Relaxed structures: ZrSnPtS6

In ZrSnPtS6, every Zr atom was replaced by Ti or Mo. Each began in the structure of ZrSnPtS6, and the atoms and the lattice relaxed within its symmetry.

TiSnPtS6 (P3m1), held on the lattice of ZrSnPtS6, relaxed in r2SCAN+rVV10 (VASP):
{"group": "P3m1", "cell": {"a": 3.623, "c": 16.99}, "sites": [["Pt", "1a", 0, 0, 0.3389], ["S", "1b", "1/3", "2/3", 0.0912], ["S", "1b", "1/3", "2/3", 0.409], ["S", "1b", "1/3", "2/3", 0.735], ["S", "1c", "2/3", "1/3", 0.2686], ["S", "1c", "2/3", "1/3", 0.5793], ["S", "1c", "2/3", "1/3", 0.9168], ["Sn", "1a", 0, 0, 0.004], ["Ti", "1a", 0, 0, 0.6572]]}

TiSnPtS6 (P3m1), held on the lattice of ZrSnPtS6, relaxed in rev-vdW-DF2 (VASP):
{"group": "P3m1", "cell": {"a": 3.633, "c": 16.714}, "sites": [["Pt", "1a", 0, 0, 0.3392], ["S", "1b", "1/3", "2/3", 0.0949], ["S", "1b", "1/3", "2/3", 0.4109], ["S", "1b", "1/3", "2/3", 0.7353], ["S", "1c", "2/3", "1/3", 0.2674], ["S", "1c", "2/3", "1/3", 0.5767], ["S", "1c", "2/3", "1/3", 0.9147], ["Sn", "1a", 0, 0, 0.0047], ["Ti", "1a", 0, 0, 0.6562]]}
